Relaxed structures: V3Mn

Films of V3Mn with (110) faces were cut to different thicknesses. Each has the bulk's composition, and bare surfaces. The in-plane lattice was held at the bulk's, and all atoms relaxed.

V3Mn (Fm-3m), relaxed in r2SCAN (VASP):
{"group": "Fm-3m", "cell": {"a": 5.824}, "sites": [["Mn", "4b", 0, 0, 0.5], ["V", "4a", 0, 0, 0], ["V", "8c", 0.25, 0.25, 0.25]]}

V3Mn (Fm-3m), relaxed in PBEsol (GPAW):
{"group": "Fm-3m", "cell": {"a": 5.797}, "sites": [["Mn", "4b", 0, 0, 0.5], ["V", "4a", 0, 0, 0], ["V", "8c", 0.25, 0.25, 0.25]]}

The (110) surface of V3Mn (Fm-3m), 4.1 Å film, relaxed in r2SCAN (VASP):
8
Lattice="4.1182 0 0 0 5.824 0 0 0 15.0433" pbc="T T F"
V 2.059 2.912 6.395
V 0 1.379 6.563
V 0 4.445 6.563
Mn 2.059 0 6.795
Mn 0 2.912 8.248
V 2.059 1.533 8.481
V 2.059 4.291 8.481
V 0 0 8.648

The (110) surface of V3Mn (Fm-3m), 4.1 Å film, relaxed in PBEsol (GPAW):
8
Lattice="4.099 0 0 0 5.7969 0 0 0 15.0433" pbc="T T F"
V 2.05 2.898 6.422
V 0 1.37 6.565
V 0 4.427 6.565
Mn 2.05 0 6.788
Mn 0 2.898 8.256
V 2.05 1.528 8.478
V 2.05 4.269 8.478
V 0 0 8.621

The (110) surface of V3Mn (Fm-3m), 6.1 Å film, relaxed in r2SCAN (VASP):
12
Lattice="4.1182 0 0 0 5.824 0 0 0 17.0865" pbc="T T F"
V 2.059 2.912 6.41
V 0 1.424 6.522
V 0 4.4 6.522
Mn 2.059 0 6.658
V 0 0 8.543
V 2.059 1.484 8.543
Mn 0 2.912 8.543
V 2.059 4.34 8.543
Mn 2.059 0 10.429
V 0 1.424 10.565
V 0 4.4 10.565
V 2.059 2.912 10.677

The (110) surface of V3Mn (Fm-3m), 6.1 Å film, relaxed in PBEsol (GPAW):
12
Lattice="4.099 0 0 0 5.7969 0 0 0 17.0865" pbc="T T F"
V 2.05 2.898 6.446
V 0 1.419 6.524
V 0 4.378 6.524
Mn 2.05 0 6.66
V 0 0 8.543
V 2.05 1.477 8.543
Mn 0 2.898 8.543
V 2.05 4.32 8.543
Mn 2.05 0 10.426
V 0 1.419 10.562
V 2.05 2.898 10.641
V 0 4.378 10.562

The (110) surface of V3Mn (Fm-3m), 8.2 Å film, relaxed in r2SCAN (VASP):
16
Lattice="4.1182 0 0 0 5.824 0 0 0 19.1298" pbc="T T F"
V 2.059 2.912 6.411
V 0 1.425 6.535
V 0 4.399 6.535
Mn 2.059 0 6.672
V 2.059 1.471 8.525
Mn 0 2.912 8.485
V 2.059 4.353 8.525
V 0 0 8.555
Mn 2.059 0 10.645
V 0 1.441 10.605
V 2.059 2.912 10.575
V 0 4.383 10.605
Mn 0 2.912 12.458
V 2.059 1.487 12.595
V 2.059 4.337 12.595
V 0 0 12.719

The (110) surface of V3Mn (Fm-3m), 8.2 Å film, relaxed in PBEsol (GPAW):
16
Lattice="4.099 0 0 0 5.7969 0 0 0 19.1298" pbc="T T F"
V 2.05 2.898 6.445
V 0 1.42 6.541
V 0 4.377 6.541
Mn 2.05 0 6.679
V 2.05 1.464 8.531
Mn 0 2.898 8.489
V 2.05 4.333 8.531
V 0 0 8.559
Mn 2.05 0 10.641
V 0 1.434 10.599
V 2.05 2.898 10.57
V 0 4.363 10.599
Mn 0 2.898 12.451
V 2.05 1.478 12.589
V 2.05 4.319 12.589
V 0 0 12.685
